Crystal record: SrCaAl2O5 (Cm)

SrCaAl2O5 was derived from Ca2Al2O5 (Ima2) by replacing 50% of the Ca by Sr in an ordered pattern.

We optimised the atoms and lattice with plane-wave HSE06 in VASP, keeping the symmetry. We then ran r2SCAN+rVV10 (VASP) on the result. For comparison we relaxed it with r2SCAN (VASP) and the machine-learned potential SevenNet-0.

Computing times, on virtual CPUs of a shared AMD EPYC server
Method | k-points | One run
HSE06 (VASP) | 3×3×3 | 25 min on 16 CPUs
r2SCAN (VASP) | 4×4×4 | 3.6 min on 4 CPUs
r2SCAN+rVV10 (VASP) | 4×4×4 | 7 min on 2 CPUs
TPSSh (VASP) | 2×2×2 | 3.3 min on 8 CPUs
SevenNet-0 | n/a | under 1 s on 1 CPU
One run is the wall time to compute the 18-atom cell from scratch, at fixed geometry with those k-points, plus any analysis of its bands, orbitals and charges, which differs between methods. Semilocal runs correct the energies, forces and stresses of HSE06 (VASP) for a coarse k-mesh, and a single run's time leaves them out.

The HSE06 k-mesh is coarse, which can put its gap about 0.05 eV off.

data_SrCaAl2O5
_symmetry_space_group_name_H-M 'Cm'
_symmetry_Int_Tables_number 8
_cell_length_a 7.622
_cell_length_b 14.705
_cell_length_c 5.326
_cell_angle_alpha 90
_cell_angle_beta 134.06
_cell_angle_gamma 90
loop_
_atom_site_label
_atom_site_fract_x
_atom_site_fract_y
_atom_site_fract_z
O1 0.395 0 0.0066
O2 0.5901 0 0.6911
O3 0.4966 0.2419 0.9931
O4 0.001 0.2585 0.4945
O5 0.3103 0.3933 0.5424
O6 0.2074 0.1097 0.4391
Al1 0.2501 0.248 0.494
Al2 0.3228 0 0.608
Al3 0.6739 0 0.4555
Sr1 0.2666 0.3614 0.0159
Ca1 0.2272 0.1431 0.975

Sr has 8 O at 2.39 to 2.80 Å; Ca has 8 O at 2.35 to 2.79 Å.

Method | Band gap (eV) | Formation energy (eV/atom) | Volume per atom (Å³) | Harmonic-mean electron mass (m_e)
HSE06 | 4.97 | −3.102 | 11.92 | n/a
r2SCAN | 3.88 | −3.292 | 11.92 | 0.488
SevenNet-0 | n/a | −3.006 | 12.26 | n/a
r2SCAN+rVV10 | 3.87 | n/a | n/a | n/a

In HSE06 the gap is direct; the valence edge is mainly O p; the conduction edge is mainly O s and Al s.